Computed properties of NaBi2NbO6 (P21/c)

The starting structure is a calculated one from the Alexandria database (agm004951577).

HSE06: hybrid DFT (our DFT code), gave the structure
r2SCAN: meta-GGA DFT (our DFT code), relaxed for itself
MACE-MPA-0: machine-learned potential, relaxed for itself

Computing times, on virtual CPUs of a shared AMD EPYC server
Method | k-points | One run
HSE06 (our DFT code) | 4×3×3 | 95 s on 2 CPUs
r2SCAN (our DFT code) | 4×3×3 | 66 s on 1 CPU
r2SCAN+D3(BJ)-ATM (our DFT code) | 4×3×3 | 28 s on 1 CPU
OFR2 (VASP) | 4×3×3 | not given
MACE-MPA-0 | n/a | under 1 s on 1 CPU
One run is the wall time to compute the 20-atom cell from scratch, at fixed geometry with those k-points, plus any analysis of its bands, orbitals and charges, which differs between methods.

Spin-orbit coupling is left out of the properties listed below, though the crystal holds Bi.

The crystal is monoclinic, P21/c (No. 14), with a = 5.594 Å, b = 6.095 Å, c = 9.696 Å, β = 123.1°. Its sites are O 4e (0.858, 0.348, 0.056), 4e (0.291, 0.282, 0.423), 4e (0.579, 0.437, 0.224); Na 2a (0, 0, 0); Nb 2d (1/2, 0, 1/2); Bi 4e (0.233, 0.537, 0.245). Na has 6 O at 2.43 to 2.51 Å; Nb has 6 O at 1.98 to 2.00 Å; Bi has 3 O at 2.15 to 2.21 Å.

Band gap (eV): HSE06 gives 3.55, r2SCAN gives 2.84
Formation energy (eV/atom): HSE06 gives −1.804, r2SCAN gives −1.976, MACE-MPA-0 gives −1.962
Volume per atom (Å³): HSE06 gives 13.84, r2SCAN gives 13.77, MACE-MPA-0 gives 14.34
Bulk modulus (GPa): MACE-MPA-0 gives 70
Harmonic-mean electron mass (m_e): r2SCAN gives 0.970
Shear modulus (GPa): MACE-MPA-0 gives 36

At 0 K, PBEsol in our DFT code finds no imaginary vibration at the zone centre, though MACE-MPA-0 finds a vibration that is very soft or unstable.